Relaxed structures: In2TaNbO8

In In2TaNbO8, every Ta atom was replaced by V or Sb. Each began in the structure of In2TaNbO8, and the atoms and the lattice relaxed within its symmetry.

In2TaNbO8 (P2), relaxed in PBEsol (Quantum ESPRESSO):
{"group": "P2", "cell": {"a": 4.837, "b": 5.791, "c": 5.15, "beta": 91.16}, "sites": [["In", "1c", 0.5, 0.6799, 0], ["In", "1d", 0.5, 0.323, 0.5], ["Nb", "1a", 0, 0.1759, 0], ["O", "2e", 0.2145, 0.1019, 0.6861], ["O", "2e", 0.2154, 0.8971, 0.1867], ["O", "2e", 0.2597, 0.6183, 0.6521], ["O", "2e", 0.2603, 0.3795, 0.1505], ["Ta", "1b", 0, 0.8276, 0.5]]}

In2TaNbO8 (P2), relaxed in LDA (VASP):
{"group": "P2", "cell": {"a": 4.81, "b": 5.751, "c": 5.121, "beta": 91.04}, "sites": [["In", "1c", 0.5, 0.6795, 0], ["In", "1d", 0.5, 0.3226, 0.5], ["Nb", "1a", 0, 0.1761, 0], ["O", "2e", 0.2147, 0.1014, 0.6858], ["O", "2e", 0.2155, 0.8982, 0.1858], ["O", "2e", 0.26, 0.6173, 0.652], ["O", "2e", 0.2604, 0.3806, 0.1506], ["Ta", "1b", 0, 0.8269, 0.5]]}

In2TaNbO8 (P2), relaxed in LAK (VASP):
{"group": "P2", "cell": {"a": 4.898, "b": 5.863, "c": 5.221, "beta": 91.07}, "sites": [["In", "1c", 0.5, 0.6823, 0], ["In", "1d", 0.5, 0.3208, 0.5], ["Nb", "1a", 0, 0.1796, 0], ["O", "2e", 0.2145, 0.8952, 0.1899], ["O", "2e", 0.2147, 0.1015, 0.6853], ["O", "2e", 0.2582, 0.6187, 0.6517], ["O", "2e", 0.2624, 0.3819, 0.1515], ["Ta", "1b", 0, 0.8229, 0.5]]}

In2NbVO8 (P2), relaxed in LDA (VASP):
{"group": "P2", "cell": {"a": 4.763, "b": 5.666, "c": 4.999, "beta": 91.56}, "sites": [["In", "1c", 0.5, 0.6918, 0], ["In", "1d", 0.5, 0.3109, 0.5], ["Nb", "1a", 0, 0.1745, 0], ["O", "2e", 0.2087, 0.8962, 0.2018], ["O", "2e", 0.2165, 0.0922, 0.6881], ["O", "2e", 0.2436, 0.6267, 0.6413], ["O", "2e", 0.2659, 0.3869, 0.1474], ["V", "1b", 0, 0.8189, 0.5]]}

In2NbVO8 (P2), relaxed in LAK (VASP):
{"group": "P2", "cell": {"a": 4.853, "b": 5.796, "c": 5.11, "beta": 91.49}, "sites": [["In", "1c", 0.5, 0.6926, 0], ["In", "1d", 0.5, 0.31, 0.5], ["Nb", "1a", 0, 0.1778, 0], ["O", "2e", 0.2087, 0.8937, 0.2042], ["O", "2e", 0.2172, 0.0936, 0.6885], ["O", "2e", 0.2423, 0.6274, 0.6434], ["O", "2e", 0.2672, 0.3869, 0.1496], ["V", "1b", 0, 0.8165, 0.5]]}

In2NbSbO8 (P2), relaxed in LDA (VASP):
{"group": "P2", "cell": {"a": 4.818, "b": 5.722, "c": 5.142, "beta": 91.56}, "sites": [["In", "1c", 0.5, 0.6865, 0], ["In", "1d", 0.5, 0.3257, 0.5], ["Nb", "1a", 0, 0.1828, 0], ["O", "2e", 0.2163, 0.9011, 0.1877], ["O", "2e", 0.2163, 0.0965, 0.6886], ["O", "2e", 0.2549, 0.6081, 0.6604], ["O", "2e", 0.2658, 0.3808, 0.1489], ["Sb", "1b", 0, 0.832, 0.5]]}

In2NbSbO8 (P2), relaxed in LAK (VASP):
{"group": "P2", "cell": {"a": 4.887, "b": 5.831, "c": 5.242, "beta": 91.63}, "sites": [["In", "1c", 0.5, 0.6862, 0], ["In", "1d", 0.5, 0.3301, 0.5], ["Nb", "1a", 0, 0.1808, 0], ["O", "2e", 0.214, 0.8956, 0.1916], ["O", "2e", 0.2151, 0.0961, 0.6838], ["O", "2e", 0.2541, 0.6139, 0.6581], ["O", "2e", 0.267, 0.379, 0.1484], ["Sb", "1b", 0, 0.8338, 0.5]]}

In2NbVO8 (P2), held on the lattice of In2TaNbO8, relaxed in PBEsol (Quantum ESPRESSO):
{"group": "P2", "cell": {"a": 4.837, "b": 5.791, "c": 5.15, "beta": 91.16}, "sites": [["In", "1c", 0.5, 0.6856, 0], ["In", "1d", 0.5, 0.3105, 0.5], ["Nb", "1a", 0, 0.1713, 0], ["O", "2e", 0.2057, 0.8923, 0.1996], ["O", "2e", 0.2121, 0.0994, 0.6879], ["O", "2e", 0.2433, 0.6347, 0.639], ["O", "2e", 0.266, 0.3798, 0.1478], ["V", "1b", 0, 0.8201, 0.5]]}

In2NbVO8 (P2), held on the lattice of In2TaNbO8, relaxed in LDA (VASP):
{"group": "P2", "cell": {"a": 4.81, "b": 5.751, "c": 5.121, "beta": 91.04}, "sites": [["In", "1c", 0.5, 0.6847, 0], ["In", "1d", 0.5, 0.3136, 0.5], ["Nb", "1a", 0, 0.1702, 0], ["O", "2e", 0.2051, 0.8922, 0.1985], ["O", "2e", 0.2114, 0.0985, 0.6857], ["O", "2e", 0.2446, 0.6345, 0.6384], ["O", "2e", 0.2664, 0.3796, 0.1468], ["V", "1b", 0, 0.8219, 0.5]]}

In2NbVO8 (P2), held on the lattice of In2TaNbO8, relaxed in LAK (VASP):
{"group": "P2", "cell": {"a": 4.898, "b": 5.863, "c": 5.221, "beta": 91.07}, "sites": [["In", "1c", 0.5, 0.687, 0], ["In", "1d", 0.5, 0.3105, 0.5], ["Nb", "1a", 0, 0.1747, 0], ["O", "2e", 0.2063, 0.8908, 0.2021], ["O", "2e", 0.2133, 0.0989, 0.6872], ["O", "2e", 0.2427, 0.6335, 0.6408], ["O", "2e", 0.2676, 0.3815, 0.1492], ["V", "1b", 0, 0.8185, 0.5]]}
